Relaxed structures: LuOBr

The amount of Te in a sheet of LuOBr was varied, by putting it in place of one Br atom in cells of 24 and 12 atoms. In each cell the atoms and the in-plane lattice relaxed.

A sheet of LuOBr, relaxed in r2SCAN:
6
Lattice="3.7438 0 0 -1.8719 3.2423 0 0 0 19.6732" pbc="T T F"
Br 1.872 1.081 6.549
Lu 0 2.162 8.448
O 0 0 9
O 0 2.162 10.674
Lu 0 0 11.226
Br 1.872 1.081 13.124

A sheet of LuOBr, relaxed in PBEsol:
6
Lattice="3.7148 0 0 -1.8574 3.2171 0 0 0 19.6732" pbc="T T F"
Br 1.857 1.072 6.561
Lu 0 2.145 8.451
O 0 0 9
O 0 2.145 10.673
Lu 0 0 11.222
Br 1.857 1.072 13.112

Te substituting for Br in a sheet of LuOBr, 12.5% Te, spin-polarized, relaxed in r2SCAN:
24
Lattice="7.4717 0 0 -3.7358 6.4706 0 0 0 19.6732" pbc="T T F"
Te 1.868 1.078 6.171
Br 5.604 1.073 6.541
Br 0.005 4.316 6.541
Br 3.731 4.316 6.541
Lu 0.007 2.153 8.461
Lu 3.729 2.153 8.461
Lu -1.868 5.4 8.461
Lu 1.868 5.392 8.468
O -1.868 3.235 9.009
O 1.868 3.24 9.018
O 0.004 6.468 9.018
O 3.731 6.468 9.018
O 0.002 2.156 10.695
O 3.733 2.156 10.695
O -1.868 5.395 10.695
O 1.868 5.392 10.696
Lu -1.868 3.235 11.241
Lu 0 0 11.251
Lu 3.735 0 11.251
Lu 1.868 3.235 11.251
Br 5.604 1.08 13.149
Br -0.002 4.313 13.149
Br 3.737 4.313 13.149
Br 1.868 1.078 13.153

Te substituting for Br in a sheet of LuOBr, 12.5% Te, spin-polarized, relaxed in PBEsol:
24
Lattice="7.4067 0 0 -3.7033 6.4144 0 0 0 19.6732" pbc="T T F"
Te 1.852 1.069 6.199
Br 5.555 1.063 6.545
Br 0.005 4.279 6.545
Br 3.698 4.279 6.545
Lu 0.008 2.134 8.463
Lu 3.696 2.134 8.463
Lu 1.852 5.345 8.471
Lu -1.852 5.354 8.463
O -1.852 3.207 9.008
O 1.852 3.214 9.019
O 0.006 6.411 9.019
O 3.698 6.411 9.019
O 0.002 2.137 10.694
O 3.701 2.137 10.694
O -1.852 5.348 10.694
O 1.852 5.345 10.695
Lu 0 0 11.248
Lu 3.703 0 11.248
Lu -1.852 3.207 11.238
Lu 1.852 3.207 11.248
Br 1.852 1.069 13.143
Br 5.555 1.071 13.139
Br -0.002 4.275 13.139
Br 3.705 4.275 13.139

Te substituting for Br in a sheet of LuOBr, 25% Te, relaxed in r2SCAN:
12
Lattice="-5.6814 3.2802 0 -1.8273 -3.1649 0 0 0 19.6732" pbc="T T F"
Te -5.703 1.183 6.129
Br -1.915 1.106 6.569
Lu -1.851 -1.041 8.46
Lu -3.773 2.178 8.49
O -3.735 0.046 9.04
O -5.65 3.262 9.019
O -1.87 -1.03 10.709
O -3.799 2.194 10.721
Lu -3.747 0.054 11.277
Lu -5.677 3.278 11.266
Br -5.645 1.149 13.178
Br -1.886 1.089 13.18

Te substituting for Br in a sheet of LuOBr, 25% Te, relaxed in PBEsol:
12
Lattice="-5.6281 3.2494 0 -1.812 -3.1385 0 0 0 19.6732" pbc="T T F"
Te -5.652 1.171 6.155
Br -1.895 1.094 6.567
Lu -1.836 -1.032 8.463
Lu -3.739 2.159 8.491
O -3.699 0.043 9.039
O -5.599 3.233 9.02
O -1.854 -1.022 10.709
O -3.764 2.173 10.719
Lu -3.712 0.051 11.273
Lu -5.623 3.247 11.264
Br -5.591 1.136 13.169
Br -1.866 1.078 13.171
